Relaxed structures: ScAgTe2

One point defect at a time was put into ScAgTe2: Sc vacancy; Te vacancy (6-fold site); Ag-on-Te antisite (4-fold site). The perfect cell has 28 atoms. Its lattice was held, and the atoms relaxed.

ScAgTe2 (R3m), relaxed in r2SCAN:
{"group": "R3m", "cell": {"a": 4.26, "c": 22.347}, "sites": [["Ag", "3a", 0, 0, 0.001], ["Sc", "3a", 0, 0, 0.1435], ["Te", "3a", 0, 0, 0.3994], ["Te", "3a", 0, 0, 0.8795]]}

ScAgTe2 (R3m), relaxed in r2SCAN+D3(BJ):
{"group": "R3m", "cell": {"a": 4.222, "c": 22.269}, "sites": [["Ag", "3a", 0, 0, 0.9992], ["Sc", "3a", 0, 0, 0.8565], ["Te", "3a", 0, 0, 0.1201], ["Te", "3a", 0, 0, 0.6007]]}

A neutral Sc vacancy in ScAgTe2 (R3m), 28-atom cell, relaxed in r2SCAN:
{"group": "R3", "cell": {"a": 11.271, "c": 22.347}, "sites": [["Ag", "3a", 0, 0, 0.2786], ["Ag", "9b", 0.0582, 0.8173, 0.9529], ["Ag", "9b", 0.1328, 0.4226, 0.2837], ["Sc", "9b", 0.0498, 0.8073, 0.8085], ["Sc", "9b", 0.1437, 0.4274, 0.1418], ["Te", "3a", 0, 0, 0.4036], ["Te", "3a", 0, 0, 0.8874], ["Te", "9b", 0.0463, 0.8074, 0.5549], ["Te", "9b", 0.049, 0.8095, 0.0746], ["Te", "9b", 0.1431, 0.428, 0.8854], ["Te", "9b", 0.1436, 0.4277, 0.4061]]}

A neutral Sc vacancy in ScAgTe2 (R3m), 28-atom cell, relaxed in PBEsol:
{"group": "R3", "cell": {"a": 11.132, "c": 21.959}, "sites": [["Ag", "3a", 0, 0, 0.2786], ["Ag", "9b", 0.0584, 0.8161, 0.9522], ["Ag", "9b", 0.1334, 0.4211, 0.2825], ["Sc", "9b", 0.049, 0.8077, 0.809], ["Sc", "9b", 0.1445, 0.428, 0.1423], ["Te", "3a", 0, 0, 0.4031], ["Te", "3a", 0, 0, 0.8888], ["Te", "9b", 0.0471, 0.8077, 0.5564], ["Te", "9b", 0.0482, 0.8111, 0.0749], ["Te", "9b", 0.1428, 0.427, 0.4054], ["Te", "9b", 0.1452, 0.4303, 0.8849]]}

A neutral Te vacancy (6-fold site) in ScAgTe2 (R3m), 28-atom cell, relaxed in r2SCAN:
{"group": "R3", "cell": {"a": 11.271, "c": 22.347}, "sites": [["Ag", "3a", 0, 0, 0.4292], ["Ag", "9b", 0.0317, 0.8763, 0.0775], ["Ag", "9b", 0.149, 0.4281, 0.4308], ["Sc", "3a", 0, 0, 0.2881], ["Sc", "9b", 0.0522, 0.7923, 0.949], ["Sc", "9b", 0.1424, 0.426, 0.2882], ["Te", "3a", 0, 0, 0.5526], ["Te", "9b", 0.0532, 0.8057, 0.7], ["Te", "9b", 0.0548, 0.821, 0.212], ["Te", "9b", 0.1438, 0.4203, 0.0337], ["Te", "9b", 0.1461, 0.4326, 0.5542]]}

A neutral Te vacancy (6-fold site) in ScAgTe2 (R3m), 28-atom cell, relaxed in PBEsol:
{"group": "R3", "cell": {"a": 11.132, "c": 21.959}, "sites": [["Ag", "3a", 0, 0, 0.4284], ["Ag", "9b", 0.0315, 0.8742, 0.0783], ["Ag", "9b", 0.1496, 0.4274, 0.429], ["Sc", "3a", 0, 0, 0.2895], ["Sc", "9b", 0.0521, 0.7937, 0.9489], ["Sc", "9b", 0.1434, 0.4246, 0.2886], ["Te", "3a", 0, 0, 0.5523], ["Te", "9b", 0.0537, 0.8218, 0.2109], ["Te", "9b", 0.0552, 0.8053, 0.7014], ["Te", "9b", 0.1442, 0.4188, 0.0355], ["Te", "9b", 0.1447, 0.4309, 0.5528]]}

A neutral Ag-on-Te antisite (4-fold site) in ScAgTe2 (R3m), 28-atom cell, relaxed in r2SCAN:
{"group": "R3", "cell": {"a": 11.271, "c": 22.347}, "sites": [["Ag", "3a", 0, 0, 0.008], ["Ag", "3a", 0, 0, 0.1291], ["Ag", "9b", 0.043, 0.8063, 0.6638], ["Ag", "9b", 0.1436, 0.4303, 0.9982], ["Sc", "3a", 0, 0, 0.8546], ["Sc", "9b", 0.0482, 0.8095, 0.5227], ["Sc", "9b", 0.1337, 0.4164, 0.8588], ["Te", "3a", 0, 0, 0.5999], ["Te", "9b", 0.0471, 0.8116, 0.2642], ["Te", "9b", 0.0487, 0.8079, 0.7855], ["Te", "9b", 0.143, 0.4264, 0.1196], ["Te", "9b", 0.1473, 0.4333, 0.6021]]}

A neutral Ag-on-Te antisite (4-fold site) in ScAgTe2 (R3m), 28-atom cell, relaxed in PBEsol:
{"group": "R3", "cell": {"a": 11.132, "c": 21.959}, "sites": [["Ag", "3a", 0, 0, 0.0095], ["Ag", "3a", 0, 0, 0.1324], ["Ag", "9b", 0.0405, 0.8046, 0.6625], ["Ag", "9b", 0.1439, 0.4308, 0.9968], ["Sc", "3a", 0, 0, 0.856], ["Sc", "9b", 0.0482, 0.8091, 0.5232], ["Sc", "9b", 0.1304, 0.412, 0.8585], ["Te", "3a", 0, 0, 0.6008], ["Te", "9b", 0.0466, 0.8126, 0.2638], ["Te", "9b", 0.0474, 0.8084, 0.7845], ["Te", "9b", 0.1442, 0.428, 0.1186], ["Te", "9b", 0.1488, 0.4341, 0.6046]]}

A neutral Ag-on-Te antisite (4-fold site) in ScAgTe2 (R3m), 28-atom cell, relaxed in r2SCAN+D3(BJ):
{"group": "R3", "cell": {"a": 11.171, "c": 22.269}, "sites": [["Ag", "3a", 0, 0, 0.009], ["Ag", "3a", 0, 0, 0.1295], ["Ag", "9b", 0.0428, 0.8063, 0.6639], ["Ag", "9b", 0.1436, 0.4304, 0.9983], ["Sc", "3a", 0, 0, 0.8546], ["Sc", "9b", 0.0486, 0.8096, 0.5227], ["Sc", "9b", 0.1337, 0.4165, 0.8587], ["Te", "3a", 0, 0, 0.5999], ["Te", "9b", 0.047, 0.8115, 0.2643], ["Te", "9b", 0.049, 0.8079, 0.785], ["Te", "9b", 0.1432, 0.4262, 0.1191], ["Te", "9b", 0.1477, 0.4337, 0.6023]]}
